Computed properties of RuCuP (F-43m)

RuCuP was modelled from RuPdP (F-43m) by replacing Pd by Cu.

Method
We optimised the atoms and lattice with plane-wave r2SCAN in our DFT code, keeping the symmetry. For comparison we relaxed it with the hybrid HSE06 (our DFT code).

Computing times, on virtual CPUs of a shared Intel Xeon server
Method | k-points | One run
r2SCAN (our DFT code) | 12×12×12 | 35 s on 1 CPU
r2SCAN+SOC (our DFT code) | 12×12×12 | 80 s on 1 CPU
MS0 (VASP) | 12×12×12 | not given
HSE06 (our DFT code) | 10×10×10 | 60 s on 4 CPUs
HSE12 (our DFT code) | 10×10×10 | 62 s on 4 CPUs
One run is the wall time to compute the 3-atom cell from scratch, at fixed geometry with those k-points, plus any analysis of its bands, orbitals and charges, which differs between methods.

The formation energy's elemental references include orthorhombic P. The plasma energy is the unscreened one, from the bands' slopes on the Fermi surface, which was sampled on a fine grid of its own, and not on the k-mesh. It is not the plasmon's energy, which is shifted by transitions between bands. Among metals that have been measured, Drude fits to optical data mostly come within 10% of such values for simple and noble metals. They are up to about 40% lower for transition metals and their compounds, and lower still for strongly correlated ones. The resistivity is only the part that phonons cause in a perfect, ordered crystal, by the Boltzmann equation with harmonic phonons and no thermal expansion. In tests, half of 74 compounds measured 1.1 to 2 times r2SCAN's value, or 1.2 to 2.1 times PBEsol's, in part from their defects. A quarter measured more, carbides often several times as much, and a few about a third less than was computed. HSE06 tends to make a metal's bands too wide and its moments too large, so a GGA is often nearer to measurement.

Structure
data_RuCuP
_symmetry_space_group_name_H-M 'F-43m'
_symmetry_Int_Tables_number 216
_cell_length_a 5.438
_cell_length_b 5.438
_cell_length_c 5.438
_cell_angle_alpha 90
_cell_angle_beta 90
_cell_angle_gamma 90
loop_
_atom_site_label
_atom_site_fract_x
_atom_site_fract_y
_atom_site_fract_z
P1 0.25 0.25 0.25
Ru1 0 0 0
Cu1 0 0 0.5

Properties
Property | r2SCAN | HSE06
Formation energy (eV/atom) | −0.297 | −0.299
Volume per atom (Å³) | 13.40 | 13.31
Resistivity from phonons at 300 K (mean over directions), in μΩ cm | 14.3 | n/a
Drude plasma energy (mean over directions), in eV | 6.67 | n/a

It has no band gap in r2SCAN, and the states at the Fermi level are mainly Ru d and P p. It has none in HSE06 or HSE12 either.

Stability
At 0 K, r2SCAN finds no imaginary vibration in a supercell of 192 atoms.